Crystal record: MgB2CrO6 (R-3)

The starting structure is that of MgB2SnO6 (R-3), with Sn replaced by Cr.

VASP relaxed the atoms and the lattice in PBE+U, with PBE PAW potentials (B, O, Mg, Cr_pv), a 520 eV cutoff, Gaussian smearing of 0.05 eV, U = 3.7 eV on Cr d and 6×6×6 k-points along the computed cell's own vectors. r2SCAN was run once at that geometry, with no U, from the same starting spins. Its potential for Cr has the 3p shell in the core. The spins are collinear and spin–orbit coupling is left out, so no moment has an orbital part. An atom's moment is the part within a sphere round it, so the atoms' moments needn't add up to the cell's. In a test, such moments on V to Ni lay typically 0.2 to 0.4 μB from measured ordered moments. In a test, a search of spin orders like the one below ended with antiparallel spins for three in four known antiferromagnets, and with parallel ones for seven in eight ferromagnets.

Computing times, on virtual CPUs of a shared Intel Xeon server
Method | k-points | Work | Runs | Total CPU time
PBE+U (VASP) | 6×6×6 | 1 cell of 10 atoms, relaxed | 6 | 60 min
r2SCAN (VASP) | 6×6×6 | 1 cell of 10 atoms, fixed geometry | 1 | 9.9 min
A total includes any relaxation, mostly from another method's geometry, and further runs for band edges, spin states, other properties or references, whose cells and meshes can differ.

The PBE+U formation energy is against the pure elements, each relaxed by the same method but with no U on Cr. It includes the fitted corrections of Wang et al. (2021) that the Materials Project uses: −0.687 eV for each O and −1.999 eV for each Cr. In a test on known compounds, such values lay typically 0.05 eV per atom from measured enthalpies, and over 0.18 in one case of ten. It doesn't show whether the crystal is stable against other compounds.

Property | Method and value
Net spin moment of the 10-atom cell | PBE+U gives 2.00 μB, r2SCAN gives 2.00 μB
Formation energy | PBE+U gives −2.651 eV/atom
Volume | PBE+U gives 9.11 Å³ per atom

In PBE+U the state given has parallel spins, and a gap at the computed k-points. Its spins started with sizes of 4 μB on Cr. The crystal was first relaxed from a start with parallel spins, and two other patterns of signs were then tried at that geometry. The first state is the one given. The nearest other had antiparallel spins that cancel, and lay 7 meV per atom of Cr above it. So small a difference leaves the true order open. The relaxation kept the symmetry of the atoms and their starting spins. Any distortions of under 0.02 Å were then averaged out.

The crystal is trigonal, R-3 (No. 148, hexagonal axes), with a = 4.649 Å, c = 14.601 Å. These and the sites are of the conventional cell, and the computed one has 10 atoms.

Element | Site | Position | Spin moment in PBE+U (μB) | Spin moment in r2SCAN (μB)
B | 6c | 0, 0, 0.2439 | 0.01 | 0.02
O | 18f | 0.3773, 0.0267, 0.0880 | −0.05 | −0.05
Mg | 3a | 0, 0, 0 | 0.00 | 0.00
Cr | 3b | 0, 0, 1/2 | 2.24 | 2.23